Relaxed structures: Co3Ni

In Co3Ni, one Co atom in 24 (site 2 of 2) was replaced by Zn or Ga. All runs used one cell of 32 atoms, in which the atoms and the lattice relaxed.

Co3Ni (I4/mmm), spin-polarized, relaxed in r2SCAN:
{"group": "I4/mmm", "cell": {"a": 3.514, "c": 6.924}, "sites": [["Co", "2a", 0, 0, 0], ["Co", "4d", 0, 0.5, 0.25], ["Ni", "2b", 0, 0, 0.5]]}

Zn substituting for Co (site 2 of 2) in Co3Ni (I4/mmm), 1 in 24, spin-polarized, relaxed in r2SCAN:
{"group": "I-4m2", "cell": {"a": 7.057, "c": 13.822}, "sites": [["Co", "2a", 0, 0, 0], ["Co", "2b", 0, 0, 0.5], ["Co", "2c", 0, 0.5, 0.25], ["Co", "4e", 0, 0, 0.2496], ["Co", "4f", 0, 0.5, 0.5019], ["Co", "8g", 0.2491, 0.2491, 0.5], ["Co", "8h", 0.2452, 0.2548, 0.25], ["Co", "8i", 0, 0.2446, 0.8774], ["Co", "8i", 0, 0.2499, 0.3754], ["Ni", "8i", 0, 0.2481, 0.6247], ["Ni", "8i", 0, 0.2529, 0.1239], ["Zn", "2d", 0, 0.5, 0.75]]}

Zn substituting for Co (site 2 of 2) in Co3Ni (I4/mmm), 1 in 24, spin-polarized, relaxed in PBEsol:
{"group": "I-4m2", "cell": {"a": 6.975, "c": 13.771}, "sites": [["Co", "2a", 0, 0, 0], ["Co", "2b", 0, 0, 0.5], ["Co", "2c", 0, 0.5, 0.25], ["Co", "4e", 0, 0, 0.2495], ["Co", "4f", 0, 0.5, 0.5014], ["Co", "8g", 0.2494, 0.2494, 0.5], ["Co", "8h", 0.2458, 0.2542, 0.25], ["Co", "8i", 0, 0.2448, 0.8774], ["Co", "8i", 0, 0.2497, 0.3753], ["Ni", "8i", 0, 0.2478, 0.6241], ["Ni", "8i", 0, 0.252, 0.1244], ["Zn", "2d", 0, 0.5, 0.75]]}

Ga substituting for Co (site 2 of 2) in Co3Ni (I4/mmm), 1 in 24, spin-polarized, relaxed in r2SCAN:
{"group": "I-4m2", "cell": {"a": 7.06, "c": 13.827}, "sites": [["Co", "2a", 0, 0, 0], ["Co", "2b", 0, 0, 0.5], ["Co", "2c", 0, 0.5, 0.25], ["Co", "4e", 0, 0, 0.2496], ["Co", "4f", 0, 0.5, 0.5017], ["Co", "8g", 0.2492, 0.2492, 0.5], ["Co", "8h", 0.2442, 0.2558, 0.25], ["Co", "8i", 0, 0.2438, 0.8772], ["Co", "8i", 0, 0.2492, 0.3757], ["Ga", "2d", 0, 0.5, 0.75], ["Ni", "8i", 0, 0.2488, 0.6248], ["Ni", "8i", 0, 0.2532, 0.1237]]}

Ga substituting for Co (site 2 of 2) in Co3Ni (I4/mmm), 1 in 24, spin-polarized, relaxed in PBEsol:
{"group": "I-4m2", "cell": {"a": 6.974, "c": 13.782}, "sites": [["Co", "2a", 0, 0, 0], ["Co", "2b", 0, 0, 0.5], ["Co", "2c", 0, 0.5, 0.25], ["Co", "4e", 0, 0, 0.2495], ["Co", "4f", 0, 0.5, 0.501], ["Co", "8g", 0.2495, 0.2495, 0.5], ["Co", "8h", 0.2452, 0.2548, 0.25], ["Co", "8i", 0, 0.2443, 0.8774], ["Co", "8i", 0, 0.2494, 0.3755], ["Ga", "2d", 0, 0.5, 0.75], ["Ni", "8i", 0, 0.2481, 0.6241], ["Ni", "8i", 0, 0.2521, 0.1243]]}
